Relaxed structures: BaSrHfTiO6

In BaSrHfTiO6, every Ti atom was replaced by Ge, Zr, Nb or Pb. Each began in the structure of BaSrHfTiO6, and the atoms and the lattice relaxed within its symmetry.

BaSrHfGeO6 (F-43m), relaxed in PBEsol (VASP):
{"group": "F-43m", "cell": {"a": 7.953}, "sites": [["Ba", "4d", 0.25, 0.25, 0.75], ["Ge", "4b", 0, 0, 0.5], ["Hf", "4a", 0, 0, 0], ["O", "24f", 0, 0, 0.259], ["Sr", "4c", 0.25, 0.25, 0.25]]}

BaSrHfGeO6 (F-43m), relaxed in SCAN (VASP):
{"group": "F-43m", "cell": {"a": 7.963}, "sites": [["Ba", "4d", 0.25, 0.25, 0.75], ["Ge", "4b", 0, 0, 0.5], ["Hf", "4a", 0, 0, 0], ["O", "24f", 0, 0, 0.259], ["Sr", "4c", 0.25, 0.25, 0.25]]}

BaSrHfZrO6 (F-43m), unstable to distortion according to a learned potential, relaxed in SCAN (VASP):
{"group": "F-43m", "cell": {"a": 8.296}, "sites": [["Ba", "4d", 0.25, 0.25, 0.75], ["Hf", "4a", 0, 0, 0], ["O", "24f", 0, 0, 0.2484], ["Sr", "4c", 0.25, 0.25, 0.25], ["Zr", "4b", 0, 0, 0.5]]}

BaSrHfNbO6 (F-43m), relaxed in SCAN (VASP):
{"group": "F-43m", "cell": {"a": 8.187}, "sites": [["Ba", "4c", 0.25, 0.25, 0.25], ["Hf", "4a", 0, 0, 0], ["Nb", "4b", 0, 0, 0.5], ["O", "24f", 0, 0, 0.2524], ["Sr", "4d", 0.25, 0.25, 0.75]]}

BaSrHfPbO6 (F-43m), unstable to distortion according to a learned potential, relaxed in r2SCAN (VASP):
{"group": "F-43m", "cell": {"a": 8.39}, "sites": [["Ba", "4c", 0.25, 0.25, 0.25], ["Hf", "4a", 0, 0, 0], ["O", "24f", 0, 0, 0.2445], ["Pb", "4b", 0, 0, 0.5], ["Sr", "4d", 0.25, 0.25, 0.75]]}

BaSrHfPbO6 (F-43m), unstable to distortion according to a learned potential, relaxed in SCAN (VASP):
{"group": "F-43m", "cell": {"a": 8.369}, "sites": [["Ba", "4d", 0.25, 0.25, 0.75], ["Hf", "4a", 0, 0, 0], ["O", "24f", 0, 0, 0.2443], ["Pb", "4b", 0, 0, 0.5], ["Sr", "4c", 0.25, 0.25, 0.25]]}

BaSrHfPbO6 (F-43m), held on the lattice of BaSrHfTiO6, relaxed in r2SCAN (VASP):
{"group": "F-43m", "cell": {"a": 8.088}, "sites": [["Ba", "4c", 0.25, 0.25, 0.25], ["Hf", "4a", 0, 0, 0], ["O", "24f", 0, 0, 0.2455], ["Pb", "4b", 0, 0, 0.5], ["Sr", "4d", 0.25, 0.25, 0.75]]}

BaSrHfPbO6 (F-43m), held on the lattice of BaSrHfTiO6, relaxed in PBEsol (VASP):
{"group": "F-43m", "cell": {"a": 8.052}, "sites": [["Ba", "4c", 0.25, 0.25, 0.25], ["Hf", "4a", 0, 0, 0], ["O", "24f", 0, 0, 0.2454], ["Pb", "4b", 0, 0, 0.5], ["Sr", "4d", 0.25, 0.25, 0.75]]}

BaSrHfPbO6 (F-43m), held on the lattice of BaSrHfTiO6, relaxed in SCAN (VASP):
{"group": "F-43m", "cell": {"a": 8.071}, "sites": [["Ba", "4d", 0.25, 0.25, 0.75], ["Hf", "4a", 0, 0, 0], ["O", "24f", 0, 0, 0.2453], ["Pb", "4b", 0, 0, 0.5], ["Sr", "4c", 0.25, 0.25, 0.25]]}
